Relaxed structures: Hg2WO4

One point defect at a time was put into Hg2WO4: O vacancy (3-fold site); Hg vacancy; W interstitial. The perfect cell has 28 atoms. Its lattice was held, and the atoms relaxed.

Hg2WO4 (C2/c), relaxed in PBEsol:
{"group": "C2/c", "cell": {"a": 8.732, "b": 11.53, "c": 4.929, "beta": 114.72}, "sites": [["Hg", "8f", 0.141, 0.1096, 0.9795], ["O", "8f", 0.1327, 0.4513, 0.6505], ["O", "8f", 0.1439, 0.3055, 0.2015], ["W", "4e", 0, 0.4017, 0.25]]}

A neutral O vacancy (3-fold site) in Hg2WO4 (C2/c), 28-atom cell, relaxed in PBEsol (doubtful: a reported test of magnetic order or of stability may not show what is said of it):
27
Lattice="2.3155 -5.7648 4.4719 2.3155 5.7648 4.4719 -8.7323 0 0.0215" pbc="T T T"
W -4.927 1.183 1.245
Hg -2.704 -1.136 1.4
O -6.148 -0.568 1.636
Hg 0.179 1.157 2.278
O -4.516 0.603 3
O -0.169 3.513 3.057
O -4.495 -2.231 3.24
W -5.873 -1.154 3.45
O 1.513 -2.27 3.597
O -2.822 3.523 3.723
Hg -1.202 -1.192 3.836
O 1.552 0.561 3.843
Hg -5.074 4.486 4.464
Hg -3.211 1.168 4.639
Hg 1 -4.376 4.675
O -5.54 -0.58 5.243
O -1.229 -3.526 5.451
O -5.519 2.24 5.468
W 1.871 1.117 5.636
O -3.964 -3.482 5.857
O 0.489 2.19 5.869
O 0.387 -0.596 6.019
Hg -1.688 1.318 6.708
Hg -4.347 -1.249 6.941
O 2.165 0.524 7.436
W 0.776 -1.134 7.694
O -0.408 0.473 8.427

A neutral Hg vacancy in Hg2WO4 (C2/c), 28-atom cell, relaxed in PBEsol (doubtful: a reported test of magnetic order or of stability may not show what is said of it):
27
Lattice="2.3155 -5.7648 4.4719 2.3155 5.7648 4.4719 -8.7323 0 0.0215" pbc="T T T"
O -3.532 -0.55 0.675
W -4.611 1.139 1.176
O -6.129 -0.479 1.681
Hg -2.182 -1.31 2.207
O -4.383 0.662 2.973
O -4.359 -2.053 3.214
O -0.458 3.471 3.155
W -5.806 -1.044 3.451
O -3.12 3.72 3.592
O 1.716 -2.372 3.69
O 1.444 0.523 3.793
Hg 1.73 -4.694 3.903
Hg -0.584 -1.307 4.194
Hg -3.447 1.424 4.777
Hg -5.744 4.797 5.042
O -5.48 -0.409 5.181
O -5.745 2.484 5.278
O -0.924 -3.588 5.388
W 1.772 1.16 5.52
O -3.586 -3.351 5.824
O 0.328 2.174 5.758
O 0.347 -0.541 6.002
Hg -5.23 -2.821 6.737
Hg -1.849 1.437 6.763
O 2.096 0.599 7.292
W 0.573 -1.014 7.8
O -0.502 0.678 8.299
